Relaxed structures: V6RhPd

In V6RhPd, every V atom was replaced by Ti or Mo. Each began in the structure of V6RhPd, and the atoms and the lattice relaxed within its symmetry.

V6RhPd (Pm-3), relaxed in PBEsol (our DFT code):
{"group": "Pm-3", "cell": {"a": 4.733}, "sites": [["Pd", "1b", 0.5, 0.5, 0.5], ["Rh", "1a", 0, 0, 0], ["V", "6f", 0, 0.5, 0.2477]]}

V6RhPd (Pm-3), relaxed in optB88-vdW (VASP):
{"group": "Pm-3", "cell": {"a": 4.778}, "sites": [["Pd", "1b", 0.5, 0.5, 0.5], ["Rh", "1a", 0, 0, 0], ["V", "6f", 0, 0.5, 0.2477]]}

V6RhPd (Pm-3), relaxed in OFR2 (VASP):
{"group": "Pm-3", "cell": {"a": 4.744}, "sites": [["Pd", "1b", 0.5, 0.5, 0.5], ["Rh", "1a", 0, 0, 0], ["V", "6f", 0, 0.5, 0.2482]]}

V6RhPd (Pm-3), relaxed in HSE06 (our DFT code):
{"group": "Pm-3", "cell": {"a": 4.739}, "sites": [["Pd", "1b", 0.5, 0.5, 0.5], ["Rh", "1a", 0, 0, 0], ["V", "6f", 0, 0.5, 0.2475]]}

Ti6RhPd (Pm-3), relaxed in optB88-vdW (VASP):
{"group": "Pm-3", "cell": {"a": 5.022}, "sites": [["Pd", "1b", 0.5, 0.5, 0.5], ["Rh", "1a", 0, 0, 0], ["Ti", "6f", 0, 0.5, 0.2487]]}

Ti6RhPd (Pm-3), relaxed in OFR2 (VASP):
{"group": "Pm-3", "cell": {"a": 4.997}, "sites": [["Pd", "1b", 0.5, 0.5, 0.5], ["Rh", "1a", 0, 0, 0], ["Ti", "6f", 0, 0.5, 0.2489]]}

Ti6RhPd (Pm-3), relaxed in HSE06 (our DFT code):
{"group": "Pm-3", "cell": {"a": 5.01}, "sites": [["Pd", "1b", 0.5, 0.5, 0.5], ["Rh", "1a", 0, 0, 0], ["Ti", "6f", 0, 0.5, 0.2489]]}

Mo6RhPd (Pm-3), relaxed in PBEsol (our DFT code):
{"group": "Pm-3", "cell": {"a": 4.934}, "sites": [["Mo", "6f", 0, 0.5, 0.2488], ["Pd", "1b", 0.5, 0.5, 0.5], ["Rh", "1a", 0, 0, 0]]}

Mo6RhPd (Pm-3), relaxed in optB88-vdW (VASP):
{"group": "Pm-3", "cell": {"a": 4.99}, "sites": [["Mo", "6f", 0, 0.5, 0.2486], ["Pd", "1b", 0.5, 0.5, 0.5], ["Rh", "1a", 0, 0, 0]]}

Mo6RhPd (Pm-3), relaxed in OFR2 (VASP):
{"group": "Pm-3", "cell": {"a": 4.946}, "sites": [["Mo", "6f", 0, 0.5, 0.2488], ["Pd", "1b", 0.5, 0.5, 0.5], ["Rh", "1a", 0, 0, 0]]}

Mo6RhPd (Pm-3), relaxed in HSE06 (our DFT code):
{"group": "Pm-3", "cell": {"a": 4.938}, "sites": [["Mo", "6f", 0, 0.5, 0.2453], ["Pd", "1b", 0.5, 0.5, 0.5], ["Rh", "1a", 0, 0, 0]]}

Ti6RhPd (Pm-3), held on the lattice of V6RhPd, relaxed in r2SCAN (our DFT code):
{"group": "Pm-3", "cell": {"a": 4.762}, "sites": [["Pd", "1b", 0.5, 0.5, 0.5], ["Rh", "1a", 0, 0, 0], ["Ti", "6f", 0, 0.5, 0.2499]]}

Ti6RhPd (Pm-3), held on the lattice of V6RhPd, relaxed in PBEsol (our DFT code):
{"group": "Pm-3", "cell": {"a": 4.733}, "sites": [["Pd", "1b", 0.5, 0.5, 0.5], ["Rh", "1a", 0, 0, 0], ["Ti", "6f", 0, 0.5, 0.2497]]}

Ti6RhPd (Pm-3), held on the lattice of V6RhPd, relaxed in optB88-vdW (VASP):
{"group": "Pm-3", "cell": {"a": 4.778}, "sites": [["Pd", "1b", 0.5, 0.5, 0.5], ["Rh", "1a", 0, 0, 0], ["Ti", "6f", 0, 0.5, 0.2496]]}

Ti6RhPd (Pm-3), held on the lattice of V6RhPd, relaxed in OFR2 (VASP):
{"group": "Pm-3", "cell": {"a": 4.744}, "sites": [["Pd", "1b", 0.5, 0.5, 0.5], ["Rh", "1a", 0, 0, 0], ["Ti", "6f", 0, 0.5, 0.2498]]}

Ti6RhPd (Pm-3), held on the lattice of V6RhPd, relaxed in HSE06 (our DFT code):
{"group": "Pm-3", "cell": {"a": 4.739}, "sites": [["Pd", "1b", 0.5, 0.5, 0.5], ["Rh", "1a", 0, 0, 0], ["Ti", "6f", 0, 0.5, 0.2506]]}
